Relaxed structures: SrPtGe3

Biaxial strain was applied to SrPtGe3 in the (001) plane. Positive strain is tensile. Indices refer to the conventional cell of the ordered crystal (I4mm). The atoms and the rest of the lattice relaxed, so that the only stress is the imposed one.

SrPtGe3 (I4mm), relaxed in r2SCAN (VASP):
{"group": "I4mm", "cell": {"a": 4.514, "c": 10.109}, "sites": [["Ge", "2a", 0, 0, 0.5986], ["Ge", "4b", 0, 0.5, 0.2443], ["Pt", "2a", 0, 0, 0.3534], ["Sr", "2a", 0, 0, 0.9995]]}

SrPtGe3 (I4mm), relaxed in rev-vdW-DF2 (CP2K):
{"group": "I4mm", "cell": {"a": 4.586, "c": 10.231}, "sites": [["Ge", "2a", 0, 0, 0.5974], ["Ge", "4b", 0, 0.5, 0.245], ["Pt", "2a", 0, 0, 0.354], ["Sr", "2a", 0, 0, 0.9986]]}

SrPtGe3 (I4mm), -1.5% biaxial strain in the (001) plane, relaxed in r2SCAN (VASP):
{"group": "I4mm", "cell": {"a": 4.446, "c": 10.266}, "sites": [["Ge", "2a", 0, 0, 0.5965], ["Ge", "4b", 0, 0.5, 0.2438], ["Pt", "2a", 0, 0, 0.3554], ["Sr", "2a", 0, 0, 0.0004]]}

SrPtGe3 (I4mm), -1.5% biaxial strain in the (001) plane, relaxed in PBEsol (GPAW):
{"group": "I4mm", "cell": {"a": 4.419, "c": 10.245}, "sites": [["Ge", "2a", 0, 0, 0.596], ["Ge", "4b", 0, 0.5, 0.2436], ["Pt", "2a", 0, 0, 0.3561], ["Sr", "2a", 0, 0, 0.0007]]}

SrPtGe3 (I4mm), -1.5% biaxial strain in the (001) plane, relaxed in rev-vdW-DF2 (CP2K):
{"group": "I4mm", "cell": {"a": 4.517, "c": 10.391}, "sites": [["Ge", "2a", 0, 0, 0.5956], ["Ge", "4b", 0, 0.5, 0.2446], ["Pt", "2a", 0, 0, 0.3561], ["Sr", "2a", 0, 0, 0.9992]]}

SrPtGe3 (I4mm), -3% biaxial strain in the (001) plane, relaxed in r2SCAN (VASP):
{"group": "I4mm", "cell": {"a": 4.379, "c": 10.414}, "sites": [["Ge", "2a", 0, 0, 0.5953], ["Ge", "4b", 0, 0.5, 0.2433], ["Pt", "2a", 0, 0, 0.3578], ["Sr", "2a", 0, 0, 0.0003]]}

SrPtGe3 (I4mm), -3% biaxial strain in the (001) plane, relaxed in PBEsol (GPAW):
{"group": "I4mm", "cell": {"a": 4.352, "c": 10.403}, "sites": [["Ge", "2a", 0, 0, 0.5946], ["Ge", "4b", 0, 0.5, 0.2431], ["Pt", "2a", 0, 0, 0.3586], ["Sr", "2a", 0, 0, 0.0006]]}

SrPtGe3 (I4mm), -3% biaxial strain in the (001) plane, relaxed in rev-vdW-DF2 (CP2K):
{"group": "I4mm", "cell": {"a": 4.448, "c": 10.561}, "sites": [["Ge", "2a", 0, 0, 0.594], ["Ge", "4b", 0, 0.5, 0.2442], ["Pt", "2a", 0, 0, 0.3587], ["Sr", "2a", 0, 0, 0.999]]}

SrPtGe3 (I4mm), -4.5% biaxial strain in the (001) plane, relaxed in r2SCAN (VASP):
{"group": "I4mm", "cell": {"a": 4.311, "c": 10.567}, "sites": [["Ge", "2a", 0, 0, 0.5945], ["Ge", "4b", 0, 0.5, 0.2427], ["Pt", "2a", 0, 0, 0.3605], ["Sr", "2a", 0, 0, 0.9995]]}

SrPtGe3 (I4mm), -4.5% biaxial strain in the (001) plane, relaxed in PBEsol (GPAW):
{"group": "I4mm", "cell": {"a": 4.284, "c": 10.566}, "sites": [["Ge", "2a", 0, 0, 0.5937], ["Ge", "4b", 0, 0.5, 0.2425], ["Pt", "2a", 0, 0, 0.3614], ["Sr", "2a", 0, 0, 0.9998]]}

SrPtGe3 (I4mm), -4.5% biaxial strain in the (001) plane, relaxed in rev-vdW-DF2 (CP2K):
{"group": "I4mm", "cell": {"a": 4.38, "c": 10.731}, "sites": [["Ge", "2a", 0, 0, 0.5932], ["Ge", "4b", 0, 0.5, 0.2437], ["Pt", "2a", 0, 0, 0.3615], ["Sr", "2a", 0, 0, 0.9978]]}

SrPtGe3 (I4mm), -4.5% biaxial strain in the (001) plane, other dimensions held, relaxed in r2SCAN (VASP):
{"group": "I4mm", "cell": {"a": 4.311, "c": 10.11}, "sites": [["Ge", "2a", 0, 0, 0.597], ["Ge", "4b", 0, 0.5, 0.2424], ["Pt", "2a", 0, 0, 0.3583], ["Sr", "2a", 0, 0, 0.9999]]}

SrPtGe3 (I4mm), -4.5% biaxial strain in the (001) plane, other dimensions held, relaxed in PBEsol (GPAW):
{"group": "I4mm", "cell": {"a": 4.284, "c": 10.082}, "sites": [["Ge", "2a", 0, 0, 0.5964], ["Ge", "4b", 0, 0.5, 0.2422], ["Pt", "2a", 0, 0, 0.3589], ["Sr", "2a", 0, 0, 0.0004]]}

SrPtGe3 (I4mm), -4.5% biaxial strain in the (001) plane, other dimensions held, relaxed in rev-vdW-DF2 (CP2K):
{"group": "I4mm", "cell": {"a": 4.38, "c": 10.232}, "sites": [["Ge", "2a", 0, 0, 0.5963], ["Ge", "4b", 0, 0.5, 0.243], ["Pt", "2a", 0, 0, 0.3586], ["Sr", "2a", 0, 0, 0.9991]]}
